Relaxed structures from a DFT study of La on Al's site in MgAl2O4 (Fd-3m)

They can include metastable forms and reference structures, such as a clean host or a free molecule. Learned potentials proposed many of the starting structures, and made any amorphous part.

A periodic cell (Al23LaMg12O48), relaxed in r2SCAN:
84
Lattice="-8.0847 -4.0424 4.0424 -4.0424 4.0424 8.0847 -4.0424 8.0847 -4.0424" pbc="T T T"
O -5.908 6.151 -1.939
Al -3.959 6.176 -1.898
O -3.798 4.286 -1.768
O -9.91 3.986 -0.14
Al -8.019 4.042 -0.065
O -5.998 7.951 -0.11
Al -2.022 2.022 0.004
O -7.947 5.9 0.017
Al -6.062 6.063 -0.001
O -4.178 6.227 -0.019
O -3.925 1.899 0.119
O -6.126 4.176 0.107
Mg -11.182 4.944 0.942
Mg -7.082 1.011 1.015
Mg -7.079 9.106 0.964
O -7.944 4.095 1.823
O -8.322 7.841 1.779
O -3.934 0.098 1.913
O -2.139 1.908 1.918
Al -8.164 5.948 1.894
O -6.216 5.974 1.939
Al -2.027 -0.004 2.025
O -10.125 2.005 2
Al -4.04 2.019 2.02
Al -6.053 4.044 2.014
O -10.081 6.079 2.041
Al -9.994 0.091 2.129
O -5.941 2.131 2.121
O -4.146 3.941 2.125
O -8.135 -0.114 2.184
O -12.263 3.986 2.214
Mg -5.057 -1.013 3.038
Mg -5.001 7.061 3.037
Mg -9.024 3.141 3.099
O -8.328 5.793 3.796
O -10.347 7.84 3.801
O -8.213 -1.95 3.91
O -4.155 2.139 3.921
O -5.94 3.924 3.929
O -9.939 -0.114 3.988
Al -8.081 -0.002 4.042
Al -6.058 2.016 4.035
Al -4.031 4.041 4.031
Al -10.231 5.947 3.958
O -6.223 0.111 4.096
Al -12.19 4.042 4.105
La -8.075 8.073 4.051
O -7.953 1.946 4.171
O -10.301 4.094 4.18
O -12.107 5.9 4.178
O -7.839 10.359 4.284
Mg -11.109 1.01 5.041
Mg -11.161 9.105 5.045
Mg -7.064 4.997 5.058
O -8.027 0.112 5.9
O -3.929 4.156 5.941
O -10.185 5.974 5.907
Al -6.167 -0.089 5.957
O -6.148 1.87 5.975
O -12.016 4.176 5.997
Al -8.088 2.017 6.066
Al -10.11 4.043 6.071
Al -12.125 6.063 6.062
O -5.976 6.215 6.148
O -12.233 7.951 6.127
O -10.002 2.131 6.182
O -8.195 3.925 6.183
O -14.064 6.152 6.216
Mg -9.085 -1.013 7.066
Mg -5.055 3.077 7.068
Mg -9.087 7.06 7.124
O -12.143 6.227 7.945
O -8.202 2.138 7.969
O -9.998 3.942 7.977
Al -10.103 2.02 8.083
Al -8.091 4.04 8.092
O -10.211 0.098 8.19
O -12.004 1.9 8.198
O -6.182 4.156 8.194
Al -14.022 6.175 8.164
O -13.895 4.286 8.325
O -10.206 1.908 9.984
Al -10.098 -0.003 10.096
Al -12.121 2.022 10.101

A periodic cell (Al23LaMg12O48, charge +2), relaxed in r2SCAN:
84
Lattice="-8.0847 -4.0424 4.0424 -4.0424 4.0424 8.0847 -4.0424 8.0847 -4.0424" pbc="T T T"
O -5.897 6.15 -1.938
Al -3.966 6.192 -1.886
O -9.933 3.987 -0.128
Al -8.028 4.042 -0.058
O -5.981 7.95 -0.115
Al -2.029 2.029 0
O -7.956 5.917 0.028
Al -6.062 6.063 -0.003
O -4.168 6.211 -0.029
O -3.924 1.901 0.114
O -6.143 4.177 0.113
Mg -11.177 4.999 0.946
Mg -7.051 1.01 1.018
Mg -7.057 9.126 0.951
O -7.957 4.095 1.846
O -8.303 7.847 1.836
O -3.926 0.098 1.908
O -2.139 1.905 1.909
Al -8.159 5.936 1.881
O -6.227 5.976 1.936
Al -2.03 0.002 2.013
O -10.145 1.983 1.977
Al -4.039 2.019 2.019
Al -6.051 4.039 2.025
Al -9.977 0.084 2.147
O -5.94 2.135 2.129
O -4.154 3.941 2.131
O -10.063 6.102 2.06
O -8.141 -0.1 2.164
O -12.251 3.988 2.19
Mg -5.06 -1.011 3.008
Mg -4.988 7.04 3.012
Mg -9.03 3.086 3.094
O -8.322 5.841 3.802
O -10.294 7.848 3.82
O -8.219 -1.924 3.904
O -4.154 2.137 3.924
O -5.947 3.919 3.933
O -9.957 -0.101 3.983
Al -8.079 -0.003 4.043
Al -6.05 2.011 4.04
Al -4.033 4.04 4.034
Al -10.243 5.935 3.964
O -6.202 0.098 4.106
Al -12.183 4.042 4.096
La -8.083 8.055 4.053
O -7.946 1.92 4.177
O -10.278 4.095 4.166
O -12.096 5.917 4.167
O -5.865 8.323 4.266
O -7.847 10.297 4.277
Mg -11.106 1.009 5.072
Mg -7.042 4.987 5.081
Mg -11.175 9.128 5.068
Al -6.176 -0.077 5.947
O -8.017 0.098 5.921
O -3.937 4.162 5.95
O -10.185 5.978 5.895
O -6.141 1.852 5.982
O -12.011 4.178 5.981
Al -8.084 2.01 6.073
Al -10.098 4.039 6.072
Al -12.125 6.065 6.061
O -5.984 6.236 6.137
O -12.24 7.951 6.143
O -9.995 2.135 6.183
O -8.19 3.918 6.176
O -14.061 6.15 6.226
O -7.855 8.324 6.263
Mg -5.074 3.081 7.05
Mg -9.115 -1.011 7.063
Mg -9.112 7.039 7.139
O -8.2 2.139 7.969
O -9.992 3.941 7.969
O -12.154 6.209 7.955
Al -10.105 2.019 8.084
Al -8.089 4.041 8.091
O -10.216 0.099 8.197
O -12.01 1.901 8.198
O -6.173 4.163 8.187
Al -14.012 6.19 8.155
O -10.214 1.905 9.983
Al -10.112 0.002 10.094
Al -12.124 2.029 10.093

A periodic cell (Al23LaMg12O48, charge -2), relaxed in r2SCAN:
84
Lattice="-8.0847 -4.0424 4.0424 -4.0424 4.0424 8.0847 -4.0424 8.0847 -4.0424" pbc="T T T"
Al -6.08 8.077 -1.992
O -5.913 6.181 -1.908
Al -3.91 6.212 -1.864
O -3.756 4.377 -1.732
O -9.844 4.014 -0.17
Al -7.964 4.039 -0.119
O -6.043 7.966 -0.072
Al -1.996 2.002 0.008
O -7.927 5.877 -0.017
Al -6.061 6.061 -0.002
O -4.196 6.246 0.012
O -3.914 1.9 0.118
O -6.079 4.156 0.067
Mg -11.216 4.834 0.908
Mg -7.098 1.013 1.013
Mg -7.14 9.103 1.051
O -8.365 7.748 1.732
O -7.913 4.066 1.759
O -3.944 0.102 1.911
O -2.142 1.905 1.924
Al -8.212 5.911 1.859
O -6.209 5.942 1.904
Al -4.04 2.02 2.02
Al -6.043 4.047 1.989
O -10.158 6.031 1.967
Al -9.994 0.11 2.13
O -10.049 2.054 2.073
O -5.938 2.133 2.116
O -4.136 3.937 2.129
O -8.123 -0.126 2.197
O -12.294 4.015 2.28
Mg -5.054 -1.016 3.056
Mg -8.99 3.251 3.134
Mg -5.091 7.061 3.099
O -8.443 5.672 3.678
O -10.39 7.751 3.759
O -8.183 -1.958 3.94
O -4.165 2.139 3.923
O -5.959 3.95 3.922
Al -10.263 5.911 3.912
O -9.927 -0.126 4.001
Al -8.082 -0.001 4.041
Al -6.083 2.038 4.033
Al -4.047 4.041 4.048
La -8.078 8.084 4.046
O -6.237 0.125 4.082
O -7.98 1.956 4.144
Al -12.243 4.041 4.159
O -10.365 4.066 4.211
O -12.14 5.879 4.196
O -7.725 10.491 4.401
Mg -11.112 1.013 5.025
Mg -7.106 5.147 5.02
Mg -11.076 9.104 4.986
O -8.042 0.124 5.887
O -6.21 1.9 5.914
O -10.22 5.942 5.914
Al -6.171 -0.111 5.953
Al -8.091 2.037 6.041
O -3.919 4.133 5.96
O -12.056 4.157 6.044
Al -14.116 8.077 6.044
Al -10.135 4.046 6.081
Al -12.125 6.061 6.062
O -12.195 7.966 6.081
O -10.008 2.133 6.185
O -8.202 3.949 6.165
O -14.031 6.181 6.211
O -5.909 6.181 6.213
Mg -9.023 7.061 7.03
Mg -9.068 -1.016 7.069
Mg -5.017 2.939 7.105
O -12.112 6.245 7.928
O -8.2 2.139 7.958
O -9.995 3.937 7.987
Al -10.103 2.02 8.083
Al -8.075 4.041 8.076
O -10.213 0.102 8.18
O -12.006 1.9 8.209
O -6.163 4.132 8.204
Al -13.988 6.211 8.213
O -13.857 4.374 8.367
O -10.199 1.906 9.982
Al -12.115 2.002 10.127

A periodic cell (Al23LaMg12O48, charge -2, atomic moments summing to 1 μB), relaxed in r2SCAN:
84
Lattice="-8.0847 -4.0424 4.0424 -4.0424 4.0424 8.0847 -4.0424 8.0847 -4.0424" pbc="T T T"
Al -6.084 8.088 -1.984
O -5.92 6.195 -1.903
Al -3.928 6.217 -1.877
O -3.736 4.396 -1.721
O -9.842 4.024 -0.18
Al -7.961 4.039 -0.124
O -6.05 7.971 -0.063
Al -2.011 2.017 -0.002
O -7.923 5.874 -0.014
Al -6.061 6.06 -0.004
O -4.201 6.249 0.009
O -3.921 1.905 0.109
O -6.073 4.149 0.054
Mg -11.225 4.821 0.899
Mg -7.101 1.021 1.005
Mg -7.144 9.097 1.079
O -8.38 7.733 1.725
O -7.903 4.056 1.754
O -3.945 0.106 1.911
O -2.145 1.914 1.92
Al -8.193 5.906 1.873
O -6.202 5.926 1.892
Al -4.04 2.02 2.02
Al -6.039 4.036 1.979
O -10.154 6.001 1.97
Al -9.982 0.157 2.142
O -10.054 2.088 2.07
O -5.934 2.126 2.121
O -4.135 3.934 2.129
O -8.119 -0.115 2.201
O -12.304 4.024 2.282
Mg -5.047 -1.022 3.059
Mg -8.98 3.266 3.144
Mg -5.129 7.065 3.107
O -8.435 5.635 3.689
O -10.399 7.733 3.743
O -8.201 -1.962 3.922
O -4.157 2.136 3.932
O -5.952 3.936 3.926
Al -10.251 5.906 3.931
O -9.923 -0.115 4.005
Al -8.08 -0.001 4.043
Al -6.067 2.025 4.043
Al -4.044 4.042 4.044
La -8.078 8.068 4.046
O -6.237 0.115 4.083
O -7.96 1.962 4.163
Al -12.248 4.04 4.163
O -10.37 4.056 4.221
O -12.138 5.874 4.201
O -7.739 10.514 4.385
Mg -11.119 1.02 5.023
Mg -7.105 5.111 5.019
Mg -11.046 9.097 4.98
Al -6.177 -0.156 5.947
O -8.04 0.115 5.886
O -10.231 5.926 5.922
O -6.169 1.864 5.954
O -3.925 4.147 5.953
Al -14.108 8.088 6.04
Al -8.08 2.025 6.056
Al -10.145 4.036 6.085
O -12.07 4.149 6.05
Al -12.128 6.059 6.063
O -12.187 7.971 6.074
O -10.003 2.126 6.19
O -8.197 3.936 6.172
O -14.027 6.195 6.204
O -5.946 6.219 6.177
Mg -9.017 7.065 6.995
Mg -9.065 -1.021 7.076
Mg -5.019 2.983 7.105
O -12.115 6.249 7.922
O -8.191 2.136 7.966
O -9.995 3.934 7.988
Al -10.103 2.02 8.084
Al -8.08 4.042 8.08
O -10.213 0.106 8.179
O -12.014 1.905 8.202
O -6.171 4.147 8.199
Al -14.001 6.218 8.196
O -13.845 4.396 8.388
O -10.204 1.914 9.978
Al -12.125 2.017 10.112

A periodic cell (Al23LaMg12O48, charge -4, atomic moments summing to 1 μB), relaxed in r2SCAN:
84
Lattice="-8.0847 -4.0424 4.0424 -4.0424 4.0424 8.0847 -4.0424 8.0847 -4.0424" pbc="T T T"
Al -6.092 8.09 -1.954
O -5.925 6.234 -1.85
Al -3.912 6.238 -1.847
O -3.677 4.438 -1.673
O -9.787 4.047 -0.202
Al -7.916 4.046 -0.165
Al -1.988 1.989 0.009
O -6.036 4.151 0.042
O -7.907 5.864 -0.038
Al -6.064 6.074 0.011
O -4.213 6.262 0.046
O -6.088 7.995 -0.016
O -3.92 1.907 0.103
Mg -11.251 4.713 0.872
Mg -7.122 1.01 1.003
Mg -7.199 9.1 1.209
O -7.884 4.04 1.715
O -8.46 7.663 1.65
Al -8.225 5.882 1.844
O -3.953 0.112 1.912
O -2.145 1.917 1.931
O -10.191 5.935 1.931
O -6.206 5.906 1.887
Al -4.04 2.019 2.019
Al -6.032 4.039 1.964
Al -9.977 0.144 2.146
O -10.017 2.126 2.108
O -5.937 2.126 2.106
O -4.128 3.929 2.127
O -8.107 -0.14 2.208
O -12.325 4.045 2.336
Mg -5.039 -1.017 3.083
Mg -5.211 7.088 3.138
Mg -8.965 3.355 3.16
O -8.483 5.569 3.644
O -10.476 7.659 3.661
O -4.165 2.129 3.928
O -5.962 3.945 3.908
Al -10.28 5.883 3.899
O -8.172 -1.979 3.951
O -9.914 -0.139 4.017
Al -8.087 -0.004 4.036
Al -6.094 2.039 4.027
La -8.106 8.119 4.028
O -6.261 0.128 4.052
O -8 1.972 4.122
Al -4.053 4.035 4.059
Al -12.289 4.044 4.209
O -10.409 4.04 4.24
O -12.163 5.862 4.219
O -7.662 10.627 4.46
Mg -10.908 9.099 4.923
Mg -11.12 1.011 5.001
Mg -7.106 5.191 5.007
Al -6.197 -0.153 5.927
O -8.071 0.129 5.861
O -6.251 1.912 5.87
O -10.235 5.905 5.918
Al -8.095 2.041 6.028
O -3.908 4.13 5.966
O -12.14 7.994 6.035
Al -14.078 8.09 6.032
Al -10.159 4.038 6.092
O -12.083 4.149 6.09
Al -12.113 6.072 6.061
O -10.016 2.126 6.186
O -8.212 3.949 6.159
O -13.977 6.232 6.201
O -5.891 6.162 6.237
Mg -8.994 7.093 6.916
Mg -9.037 -1.017 7.085
Mg -5.006 2.826 7.123
O -12.076 6.264 7.911
O -8.194 2.13 7.958
O -9.995 3.929 7.995
Al -10.102 2.018 8.083
Al -8.064 4.036 8.069
O -10.211 0.11 8.171
O -12.018 1.904 8.205
O -6.158 4.132 8.217
Al -13.968 6.242 8.216
O -13.795 4.445 8.446
O -10.193 1.915 9.979
Al -12.116 1.988 10.136

A periodic cell (Al23LaMg12O48, charge -4, atomic moments summing to 1.8 μB), relaxed in r2SCAN:
84
Lattice="-8.0847 -4.0424 4.0424 -4.0424 4.0424 8.0847 -4.0424 8.0847 -4.0424" pbc="T T T"
Al -6.091 8.089 -1.96
O -5.915 6.225 -1.867
Al -3.902 6.238 -1.848
O -3.67 4.45 -1.665
O -9.8 4.039 -0.198
Al -7.922 4.041 -0.161
Al -1.988 2.001 0.013
O -6.04 4.138 0.027
O -7.909 5.86 -0.04
Al -6.061 6.062 -0.001
O -4.213 6.264 0.039
O -6.082 7.986 -0.03
O -3.919 1.908 0.115
Mg -11.245 4.732 0.879
Mg -7.124 1.014 1.001
Mg -7.19 9.093 1.189
O -7.885 4.043 1.716
O -8.452 7.676 1.663
Al -8.22 5.888 1.849
O -3.951 0.107 1.914
O -2.143 1.916 1.932
O -10.191 5.943 1.933
O -6.207 5.899 1.865
Al -4.04 2.02 2.02
Al -6.032 4.035 1.958
Al -9.975 0.146 2.148
O -10.016 2.139 2.107
O -5.937 2.124 2.108
O -4.129 3.933 2.127
O -8.1 -0.133 2.215
O -12.323 4.04 2.324
Mg -5.042 -1.017 3.083
Mg -5.23 7.074 3.148
Mg -8.962 3.35 3.161
O -8.484 5.57 3.64
O -10.461 7.675 3.672
O -4.161 2.132 3.925
O -5.962 3.941 3.909
Al -10.276 5.887 3.903
O -8.167 -1.97 3.957
O -9.909 -0.132 4.023
Al -8.082 -0.002 4.041
Al -6.092 2.039 4.027
La -8.078 8.075 4.039
O -6.256 0.13 4.059
O -7.998 1.966 4.126
Al -4.053 4.041 4.055
Al -12.284 4.041 4.201
O -10.407 4.042 4.239
O -12.164 5.861 4.214
O -7.681 10.593 4.443
Mg -10.935 9.093 4.934
Mg -11.123 1.014 5
Mg -7.11 5.216 5.015
Al -6.19 -0.15 5.933
O -8.065 0.129 5.867
O -6.245 1.898 5.879
O -10.259 5.9 5.916
Al -8.096 2.039 6.032
O -3.908 4.141 5.963
O -12.153 7.986 6.041
Al -14.084 8.089 6.033
Al -10.166 4.035 6.092
O -12.096 4.138 6.083
Al -12.125 6.062 6.062
O -10.016 2.123 6.187
O -8.215 3.941 6.162
O -13.99 6.224 6.209
O -5.878 6.184 6.245
Mg -8.975 7.074 6.893
Mg -9.041 -1.017 7.082
Mg -5.013 2.867 7.111
O -12.084 6.264 7.91
O -8.199 2.132 7.963
O -9.997 3.933 7.994
Al -10.104 2.02 8.084
Al -8.069 4.041 8.07
O -10.21 0.107 8.173
O -12.009 1.907 8.205
O -6.161 4.141 8.216
Al -13.972 6.236 8.222
O -13.788 4.449 8.453
O -10.191 1.916 9.981
Al -12.111 2 10.136

A periodic cell (Al23LaMg12O48, charge -3, atomic moments summing to 0.5 μB), relaxed in r2SCAN:
84
Lattice="-8.0847 -4.0424 4.0424 -4.0424 4.0424 8.0847 -4.0424 8.0847 -4.0424" pbc="T T T"
Al -6.088 8.088 -1.97
O -5.923 6.212 -1.886
Al -3.913 6.23 -1.861
O -3.708 4.426 -1.694
O -9.814 4.036 -0.193
Al -7.938 4.041 -0.146
Al -1.999 2.005 0.001
O -6.055 4.141 0.036
O -7.913 5.867 -0.028
Al -6.061 6.061 -0.003
O -4.209 6.257 0.024
O -6.068 7.98 -0.043
O -3.918 1.905 0.107
Mg -11.237 4.768 0.887
Mg -7.112 1.019 1.003
Mg -7.169 9.095 1.131
O -7.89 4.046 1.729
O -8.41 7.701 1.696
O -3.949 0.108 1.911
O -2.146 1.913 1.924
Al -8.206 5.895 1.859
O -6.196 5.908 1.877
O -10.178 5.978 1.946
Al -4.04 2.019 2.019
Al -6.033 4.035 1.965
Al -9.978 0.162 2.145
O -10.027 2.108 2.096
O -5.934 2.125 2.116
O -4.131 3.931 2.128
O -8.111 -0.125 2.207
O -12.317 4.036 2.31
Mg -5.045 -1.021 3.07
Mg -5.177 7.069 3.129
Mg -8.968 3.318 3.156
O -8.469 5.584 3.655
O -10.428 7.701 3.714
O -8.186 -1.969 3.937
O -4.162 2.134 3.933
O -5.958 3.945 3.918
Al -10.265 5.895 3.918
O -9.917 -0.125 4.013
Al -8.081 -0.002 4.042
Al -6.082 2.035 4.038
La -8.077 8.083 4.046
O -6.246 0.123 4.072
O -7.979 1.966 4.145
Al -4.05 4.041 4.05
Al -12.27 4.04 4.186
O -10.394 4.046 4.234
O -12.152 5.867 4.21
O -7.696 10.58 4.428
Mg -11.12 1.018 5.012
Mg -7.116 5.17 5.007
Mg -10.993 9.096 4.955
Al -6.183 -0.161 5.941
O -8.052 0.122 5.878
O -6.206 1.887 5.918
O -10.246 5.908 5.927
Al -8.085 2.035 6.042
O -3.918 4.136 5.959
Al -14.094 8.088 6.036
Al -10.159 4.035 6.09
O -12.088 4.142 6.069
Al -12.127 6.061 6.063
O -12.166 7.98 6.056
O -10.008 2.125 6.19
O -8.206 3.945 6.165
O -14.01 6.213 6.2
O -5.918 6.197 6.205
Mg -8.995 7.069 6.946
Mg -9.054 -1.022 7.079
Mg -5.006 2.912 7.117
O -12.099 6.257 7.915
O -8.191 2.134 7.961
O -9.996 3.931 7.993
Al -10.104 2.019 8.084
Al -8.073 4.041 8.073
O -10.213 0.108 8.175
O -12.017 1.905 8.206
O -6.164 4.136 8.206
Al -13.984 6.23 8.211
O -13.817 4.426 8.416
O -10.2 1.914 9.977
Al -12.122 2.005 10.125

A periodic cell (Al23LaMg12O48, charge -3, atomic moments summing to 1.4 μB), relaxed in r2SCAN:
84
Lattice="-8.0847 -4.0424 4.0424 -4.0424 4.0424 8.0847 -4.0424 8.0847 -4.0424" pbc="T T T"
Al -6.086 8.088 -1.972
O -5.918 6.215 -1.891
Al -3.916 6.22 -1.864
O -3.677 4.425 -1.663
O -9.823 4.029 -0.19
Al -7.945 4.04 -0.139
Al -2.004 2.01 0
O -6.059 4.148 0.046
O -7.914 5.865 -0.032
Al -6.061 6.061 -0.002
O -4.209 6.258 0.028
O -6.064 7.975 -0.049
O -3.924 1.91 0.098
Mg -11.236 4.771 0.888
Mg -7.116 1.015 1.004
Mg -7.154 9.064 1.15
O -7.893 4.051 1.738
O -8.446 7.698 1.664
O -3.949 0.11 1.911
O -2.146 1.914 1.923
Al -8.205 5.902 1.858
O -6.205 5.909 1.887
Al -4.04 2.02 2.02
Al -6.036 4.035 1.969
O -10.171 5.956 1.953
Al -9.976 0.162 2.148
O -10.036 2.128 2.087
O -5.934 2.125 2.118
O -4.131 3.929 2.129
O -8.107 -0.128 2.215
O -12.314 4.029 2.301
Mg -5.045 -1.017 3.074
Mg -5.193 7.1 3.115
Mg -8.971 3.312 3.153
O -8.454 5.607 3.67
O -10.46 7.699 3.678
O -8.191 -1.976 3.933
O -4.156 2.129 3.943
O -5.955 3.942 3.922
Al -10.265 5.902 3.918
O -9.909 -0.128 4.017
Al -8.082 -0.001 4.041
Al -6.076 2.03 4.041
Al -4.046 4.041 4.047
O -6.255 0.126 4.066
La -8.071 8.089 4.051
O -7.973 1.973 4.151
Al -12.262 4.04 4.178
O -10.386 4.051 4.23
O -12.156 5.865 4.21
O -7.715 10.557 4.408
Mg -11.12 1.014 5.008
Mg -7.109 5.152 5.015
Mg -10.974 9.064 4.97
Al -6.191 -0.165 5.933
O -8.058 0.126 5.868
O -6.196 1.882 5.928
O -10.236 5.909 5.918
Al -8.083 2.03 6.048
O -3.92 4.14 5.956
Al -14.095 8.089 6.038
Al -10.155 4.035 6.087
O -12.078 4.148 6.064
Al -12.125 6.061 6.062
O -12.173 7.975 6.06
O -10.006 2.125 6.189
O -8.202 3.942 6.168
O -14.015 6.215 6.206
O -5.923 6.199 6.2
Mg -9.009 7.1 6.931
Mg -9.05 -1.017 7.078
Mg -5.015 2.937 7.109
O -12.095 6.258 7.914
O -8.181 2.129 7.968
O -9.994 3.929 7.993
Al -10.103 2.02 8.083
Al -8.076 4.041 8.077
O -10.213 0.11 8.175
O -12.025 1.91 8.2
O -6.168 4.14 8.204
Al -13.987 6.22 8.207
O -13.786 4.425 8.446
O -10.201 1.914 9.978
Al -12.123 2.01 10.12

A periodic cell (Al23LaMg12O48, charge -1, atomic moments summing to 0.5 μB), relaxed in r2SCAN:
84
Lattice="-8.0847 -4.0424 4.0424 -4.0424 4.0424 8.0847 -4.0424 8.0847 -4.0424" pbc="T T T"
Al -6.073 8.074 -2.006
O -5.906 6.157 -1.931
Al -3.926 6.189 -1.879
O -3.794 4.33 -1.757
O -9.869 3.997 -0.154
Al -7.988 4.04 -0.097
O -6.022 7.954 -0.094
Al -2.002 2.007 0.009
O -7.935 5.886 -0.003
Al -6.061 6.061 -0.002
O -4.189 6.237 -0.001
O -3.914 1.898 0.12
O -6.101 4.169 0.09
Mg -11.199 4.88 0.925
Mg -7.093 1.011 1.016
Mg -7.109 9.108 0.99
O -7.929 4.083 1.783
O -8.327 7.796 1.758
O -3.938 0.098 1.912
O -2.14 1.903 1.924
Al -8.198 5.933 1.874
O -6.218 5.967 1.927
O -10.078 2.017 2.046
Al -4.04 2.02 2.02
Al -6.05 4.049 2.004
O -10.131 6.067 1.993
Al -10.002 0.083 2.122
O -5.94 2.136 2.117
O -4.142 3.942 2.128
O -8.131 -0.125 2.19
O -12.278 3.997 2.255
Mg -5.058 -1.013 3.051
Mg -9.008 3.203 3.116
Mg -5.033 7.057 3.07
O -8.407 5.73 3.717
O -10.367 7.795 3.796
O -8.191 -1.955 3.932
O -4.165 2.142 3.921
O -5.953 3.946 3.926
Al -10.25 5.933 3.926
O -9.934 -0.125 3.993
Al -8.081 -0.001 4.042
Al -6.077 2.034 4.033
Al -4.041 4.041 4.042
La -8.08 8.077 4.044
O -6.229 0.124 4.091
Al -12.22 4.04 4.136
O -7.971 1.954 4.152
O -10.341 4.083 4.194
O -12.127 5.886 4.189
O -7.764 10.427 4.359
Mg -11.107 1.011 5.031
Mg -7.093 5.099 5.03
Mg -11.133 9.107 5.014
O -8.032 0.124 5.894
O -6.187 1.894 5.937
O -10.196 5.967 5.906
Al -6.162 -0.086 5.962
Al -8.09 2.034 6.047
O -3.924 4.136 5.954
O -12.034 4.169 6.023
Al -10.12 4.05 6.074
Al -12.125 6.061 6.062
O -12.218 7.954 6.101
Al -14.13 8.074 6.051
O -10.006 2.136 6.183
O -8.197 3.946 6.171
O -14.055 6.157 6.218
O -5.93 6.186 6.194
Mg -9.072 -1.013 7.065
Mg -5.029 2.991 7.095
Mg -9.054 7.057 7.092
O -12.125 6.237 7.935
O -8.203 2.142 7.959
O -9.996 3.942 7.981
Al -10.103 2.02 8.083
Al -8.081 4.041 8.082
O -10.211 0.098 8.186
O -12.003 1.898 8.209
O -6.169 4.136 8.2
Al -14.002 6.189 8.198
O -13.881 4.33 8.33
O -10.2 1.903 9.984
Al -12.115 2.007 10.122

A periodic cell (Al23LaMg12O48, charge +1, atomic moments summing to 0.9 μB), relaxed in r2SCAN:
84
Lattice="-8.0847 -4.0424 4.0424 -4.0424 4.0424 8.0847 -4.0424 8.0847 -4.0424" pbc="T T T"
O -5.902 6.146 -1.942
Al -3.965 6.186 -1.889
O -3.813 4.28 -1.801
O -9.925 3.982 -0.133
Al -8.025 4.039 -0.061
O -5.99 7.948 -0.114
Al -2.027 2.023 0.001
O -7.955 5.908 0.024
Al -6.063 6.061 -0.002
O -4.172 6.214 -0.025
O -3.925 1.9 0.116
O -6.137 4.175 0.109
Mg -11.179 4.976 0.944
Mg -7.064 1.008 1.014
Mg -7.064 9.117 0.954
O -7.955 4.096 1.837
O -8.311 7.846 1.809
O -3.931 0.095 1.908
O -2.14 1.904 1.913
Al -8.158 5.942 1.889
O -6.223 5.971 1.935
Al -2.03 -0.003 2.018
O -10.141 1.986 1.983
Al -4.041 2.017 2.019
Al -6.053 4.037 2.02
Al -9.988 0.079 2.134
O -5.942 2.131 2.123
O -4.152 3.939 2.128
O -10.07 6.091 2.052
O -8.142 -0.107 2.168
O -12.256 3.986 2.2
Mg -5.06 -1.014 3.019
Mg -4.997 7.047 3.02
Mg -9.031 3.102 3.092
O -8.322 5.828 3.803
O -10.323 7.843 3.811
O -8.216 -1.937 3.906
O -4.156 2.136 3.923
O -5.946 3.919 3.931
O -9.954 -0.108 3.981
Al -8.084 -0.005 4.038
Al -6.055 2.011 4.034
Al -4.034 4.04 4.032
Al -10.239 5.936 3.961
La -8.088 8.072 4.045
O -6.214 0.101 4.098
Al -12.187 4.038 4.1
O -7.95 1.928 4.172
O -10.287 4.093 4.169
O -12.102 5.906 4.169
O -5.855 8.318 4.267
O -7.847 10.329 4.279
Mg -11.107 1.007 5.06
Mg -7.053 4.992 5.069
Mg -11.177 9.118 5.061
Al -6.177 -0.086 5.945
O -8.024 0.101 5.907
O -3.934 4.158 5.944
O -10.187 5.973 5.898
O -6.146 1.854 5.978
O -12.015 4.174 5.988
Al -8.089 2.012 6.067
Al -10.105 4.038 6.071
Al -12.126 6.06 6.06
O -5.982 6.223 6.143
O -12.238 7.946 6.135
O -10 2.131 6.182
O -8.192 3.92 6.178
O -14.064 6.151 6.221
Mg -9.103 -1.014 7.063
Mg -5.07 3.082 7.052
Mg -9.106 7.043 7.133
O -8.202 2.136 7.966
O -9.995 3.94 7.971
O -12.152 6.214 7.951
Al -10.106 2.017 8.082
Al -8.09 4.039 8.089
O -10.215 0.095 8.192
O -12.009 1.901 8.197
O -6.178 4.156 8.19
Al -14.017 6.179 8.156
O -10.211 1.906 9.983
Al -10.106 0 10.093
Al -12.122 2.024 10.096
